Relaxed structures: La3Sb

Films of La3Sb were cut with (111) or (311) faces. Each has the bulk's composition, and bare surfaces. The in-plane lattice was held at the bulk's, and all atoms relaxed.

The (111) surface of La3Sb (Pm-3m), 8.5 Å film, relaxed in r2SCAN:
12
Lattice="7.0739 0 0 -3.537 6.1262 0 0 0 18.6666" pbc="T T F"
Sb 3.537 2.042 6.505
La 0 2.159 6.463
La -1.667 5.047 6.463
La 1.667 5.047 6.463
La 1.768 1.021 9.333
La 5.305 1.021 9.333
Sb 0 4.084 9.333
La 3.537 4.084 9.333
Sb 0 0 12.161
La -1.667 3.121 12.204
La 1.667 3.121 12.204
La 0 6.01 12.204

The (111) surface of La3Sb (Pm-3m), 8.5 Å film, relaxed in PBEsol:
12
Lattice="6.9402 0 0 -3.4701 6.0104 0 0 0 18.6666" pbc="T T F"
Sb 3.47 2.003 6.531
La 0 2.118 6.546
La -1.636 4.951 6.546
La 1.636 4.951 6.546
La 1.735 1.002 9.333
La 5.205 1.002 9.333
Sb 0 4.007 9.333
La 3.47 4.007 9.333
Sb 0 0 12.136
La -1.636 3.063 12.121
La 1.636 3.063 12.121
La 0 5.896 12.121

The (311) surface of La3Sb (Pm-3m), 8.9 Å film, relaxed in r2SCAN:
24
Lattice="7.0739 0 0 -3.537 11.7308 0 0 0 20.3983" pbc="T T F"
La 3.537 8.057 6.213
La 1.758 2.784 6.592
La 5.316 2.784 6.592
Sb 0 8.512 6.606
La 0 5.338 7.812
Sb 3.537 5.394 7.971
La -1.678 11.085 7.983
La 1.678 11.085 7.983
La 3.537 2.305 9.259
Sb 0 2.086 9.358
La -1.786 8.081 9.513
La 1.786 8.081 9.513
La 1.786 4.716 10.885
La 5.288 4.716 10.885
Sb 0 10.711 11.04
La 3.537 10.492 11.139
La 1.678 1.712 12.415
La 5.396 1.712 12.415
Sb 3.537 7.404 12.428
La 0 7.459 12.586
Sb 0 4.285 13.792
La -1.758 10.013 13.806
La 1.758 10.013 13.806
La 3.537 4.74 14.185

The (311) surface of La3Sb (Pm-3m), 8.9 Å film, relaxed in PBEsol:
24
Lattice="6.9402 0 0 -3.4701 11.509 0 0 0 20.3983" pbc="T T F"
La 3.47 7.907 6.284
La 1.74 2.76 6.641
La 5.201 2.76 6.641
Sb 0 8.368 6.64
La 0 5.27 7.855
Sb 3.47 5.257 8.025
La -1.655 10.899 8.035
La 1.655 10.899 8.035
Sb 0 2.06 9.37
La 3.47 2.168 9.356
La -1.744 7.892 9.501
La 1.744 7.892 9.501
La 1.744 4.663 10.897
La 5.196 4.663 10.897
La 3.47 10.387 11.043
Sb 0 10.495 11.028
La 1.655 1.656 12.364
La 5.286 1.656 12.364
Sb 3.47 7.298 12.374
La 0 7.285 12.544
Sb 0 4.187 13.759
La -1.74 9.795 13.757
La 1.74 9.795 13.757
La 3.47 4.649 14.114
